Crystal record: Pb4ZnSe5 (R-3m)

Pb4ZnSe5 was derived from Pb4CdSe5 (R-3m) by replacing Cd by Zn.

Method
The geometry is from HSE06 (VASP, 450 eV cutoff) under symmetry constraints. Values from r2SCAN (VASP), the machine-learned potential PET-MAD-S 1.6 and PBEsol (VASP) follow a separate relaxation.

Computing times, on virtual CPUs of a shared AMD EPYC server
Method | k-points | One run
HSE06 (VASP) | 3×3×3 | 6.4 min on 16 CPUs
PBEsol (VASP) | 7×7×7 | 3.7 min on 2 CPUs
r2SCAN (VASP) | 7×7×7 | 3.5 min on 12 CPUs
PET-MAD-S 1.6 | n/a | under 1 s on 1 CPU
One run is the wall time to compute the 10-atom cell from scratch, at fixed geometry with those k-points, plus any analysis of its bands, orbitals and charges, which differs between methods. Semilocal runs correct the energies, forces and stresses of HSE06 (VASP) for a coarse k-mesh, and a single run's time leaves them out.

A machine-learned potential finds that this structure, once disturbed, distorts and gains at least 43 meV per atom. Spin-orbit coupling is left out of the properties listed below, though the crystal holds Pb. The HSE06 k-mesh is coarse, which can put its gap about 0.1 eV off.

Structure
data_Pb4ZnSe5
_symmetry_space_group_name_H-M 'R-3m'
_symmetry_Int_Tables_number 166
_cell_length_a 4.232
_cell_length_b 4.232
_cell_length_c 52.27
_cell_angle_alpha 90
_cell_angle_beta 90
_cell_angle_gamma 120
loop_
_atom_site_label
_atom_site_fract_x
_atom_site_fract_y
_atom_site_fract_z
Se1 0 0 0.5
Se2 0 0 0.0966
Se3 0 0 0.3075
Zn1 0 0 0
Pb1 0 0 0.2018
Pb2 0 0 0.3949

Zn has 6 Se at 2.79 Å; Pb has 6 Se at 3.05 to 3.08 Å.

Stability
At 0 K, PET-MAD-S 1.6 finds it unstable against strain.

Properties
Property | Method and value
Band gap (eV) | HSE06 gives 0.55, r2SCAN gives 0.42, PBEsol gives 0.00
Formation energy (eV/atom) | HSE06 gives −0.566, r2SCAN gives −0.612, PET-MAD-S 1.6 gives −0.624, PBEsol gives −0.482
Volume per atom (Å³) | HSE06 gives 27.02, r2SCAN gives 27.14, PET-MAD-S 1.6 gives 27.13, PBEsol gives 26.20
Harmonic-mean electron mass (m_e) | r2SCAN gives 0.212
Harmonic-mean hole mass (m_e) | r2SCAN gives 0.15

In HSE06 the gap is indirect; the valence edge is mainly Se p and Pb s.